Relaxed structures: FeCo3

The amount of Ru in FeCo3 was varied, by putting it in place of one Fe atom in cells of 32 and 16 atoms. In each cell the atoms and the lattice relaxed.

FeCo3 (P-3m1), spin-polarized, relaxed in N12 (VASP):
{"group": "P-3m1", "cell": {"a": 2.453, "c": 15.681}, "sites": [["Co", "2d", "1/3", "2/3", 0.1843], ["Co", "2d", "1/3", "2/3", 0.4367], ["Co", "2d", "1/3", "2/3", 0.6897], ["Fe", "2d", "1/3", "2/3", 0.9408]]}

Ru substituting for Fe in FeCo3 (P-3m1), 12.5% Ru, spin-polarized, relaxed in PBEsol (our DFT code):
{"group": "P3m1", "cell": {"a": 4.919, "c": 15.756}, "sites": [["Co", "1a", 0, 0, 0.1853], ["Co", "1a", 0, 0, 0.4367], ["Co", "1a", 0, 0, 0.6884], ["Co", "1c", "2/3", "1/3", 0.3112], ["Co", "1c", "2/3", "1/3", 0.5624], ["Co", "1c", "2/3", "1/3", 0.8148], ["Co", "3d", 0.0001, 0.5, 0.4367], ["Co", "3d", 0.1667, 0.3333, 0.3111], ["Co", "3d", 0.1667, 0.3335, 0.5625], ["Co", "3d", 0.1691, 0.3383, 0.8126], ["Co", "3d", 0.5006, 0.0012, 0.1861], ["Co", "3d", 0.5007, 0.0013, 0.688], ["Fe", "1c", "2/3", "1/3", 0.0604], ["Fe", "3d", 0.0012, 0.5006, 0.9413], ["Fe", "3d", 0.17, 0.3401, 0.0622], ["Ru", "1a", 0, 0, 0.9394]]}

Ru substituting for Fe in FeCo3 (P-3m1), 12.5% Ru, spin-polarized, relaxed in N12 (VASP):
{"group": "P3m1", "cell": {"a": 4.93, "c": 15.729}, "sites": [["Co", "1a", 0, 0, 0.1853], ["Co", "1a", 0, 0, 0.4367], ["Co", "1a", 0, 0, 0.6883], ["Co", "1c", "2/3", "1/3", 0.3113], ["Co", "1c", "2/3", "1/3", 0.5624], ["Co", "1c", "2/3", "1/3", 0.8149], ["Co", "3d", 0, 0.5, 0.4366], ["Co", "3d", 0.1666, 0.3332, 0.3111], ["Co", "3d", 0.1667, 0.3335, 0.5625], ["Co", "3d", 0.1694, 0.3388, 0.8126], ["Co", "3d", 0.5007, 0.0015, 0.1861], ["Co", "3d", 0.5008, 0.0015, 0.6879], ["Fe", "1c", "2/3", "1/3", 0.0604], ["Fe", "3d", 0.0012, 0.5006, 0.9415], ["Fe", "3d", 0.1705, 0.341, 0.0623], ["Ru", "1a", 0, 0, 0.9394]]}
